Relaxed structures: Ba2HfZrN4

In Ba2HfZrN4, every Hf atom was replaced by Ti or Sn. Each began in the structure of Ba2HfZrN4, and the atoms and the lattice relaxed within its symmetry.

Ba2HfZrN4 (I-4), relaxed in optB88-vdW (CP2K):
{"group": "I-4", "cell": {"a": 6.054, "c": 8.594}, "sites": [["Ba", "2a", 0, 0, 0], ["Ba", "2c", 0, 0.5, 0.25], ["Hf", "2d", 0, 0.5, 0.75], ["N", "8g", 0.1532, 0.7472, 0.6259], ["Zr", "2b", 0, 0, 0.5]]}

Ba2ZrTiN4 (I-4), relaxed in PBEsol (our DFT code):
{"group": "I-4", "cell": {"a": 5.853, "c": 8.261}, "sites": [["Ba", "2a", 0, 0, 0], ["Ba", "2c", 0, 0.5, 0.25], ["N", "8g", 0.1489, 0.7389, 0.6294], ["Ti", "2d", 0, 0.5, 0.75], ["Zr", "2b", 0, 0, 0.5]]}

Ba2ZrTiN4 (I-4), relaxed in optB88-vdW (CP2K):
{"group": "I-4", "cell": {"a": 5.975, "c": 8.366}, "sites": [["Ba", "2a", 0, 0, 0], ["Ba", "2c", 0, 0.5, 0.25], ["N", "8g", 0.1429, 0.7384, 0.6291], ["Ti", "2d", 0, 0.5, 0.75], ["Zr", "2b", 0, 0, 0.5]]}

Ba2ZrSnN4 (I-4), relaxed in PBEsol (our DFT code):
{"group": "I-4", "cell": {"a": 6.002, "c": 8.307}, "sites": [["Ba", "2a", 0, 0, 0], ["Ba", "2c", 0, 0.5, 0.25], ["N", "8g", 0.1638, 0.7522, 0.626], ["Sn", "2d", 0, 0.5, 0.75], ["Zr", "2b", 0, 0, 0.5]]}

Ba2ZrSnN4 (I-4), relaxed in optB88-vdW (CP2K):
{"group": "I-4", "cell": {"a": 6.138, "c": 8.429}, "sites": [["Ba", "2a", 0, 0, 0], ["Ba", "2c", 0, 0.5, 0.25], ["N", "8g", 0.1593, 0.7519, 0.6249], ["Sn", "2d", 0, 0.5, 0.75], ["Zr", "2b", 0, 0, 0.5]]}

Ba2ZrTiN4 (I-4), held on the lattice of Ba2HfZrN4, relaxed in r2SCAN (our DFT code):
{"group": "I-4", "cell": {"a": 5.98, "c": 8.629}, "sites": [["Ba", "2a", 0, 0, 0], ["Ba", "2c", 0, 0.5, 0.25], ["N", "8g", 0.1391, 0.739, 0.6291], ["Ti", "2d", 0, 0.5, 0.75], ["Zr", "2b", 0, 0, 0.5]]}

Ba2ZrTiN4 (I-4), held on the lattice of Ba2HfZrN4, relaxed in PBEsol (our DFT code):
{"group": "I-4", "cell": {"a": 5.935, "c": 8.516}, "sites": [["Ba", "2a", 0, 0, 0], ["Ba", "2c", 0, 0.5, 0.25], ["N", "8g", 0.1429, 0.739, 0.6292], ["Ti", "2d", 0, 0.5, 0.75], ["Zr", "2b", 0, 0, 0.5]]}

Ba2ZrTiN4 (I-4), held on the lattice of Ba2HfZrN4, relaxed in optB88-vdW (CP2K):
{"group": "I-4", "cell": {"a": 6.054, "c": 8.594}, "sites": [["Ba", "2a", 0, 0, 0], ["Ba", "2c", 0, 0.5, 0.25], ["N", "8g", 0.1372, 0.7386, 0.6289], ["Ti", "2d", 0, 0.5, 0.75], ["Zr", "2b", 0, 0, 0.5]]}
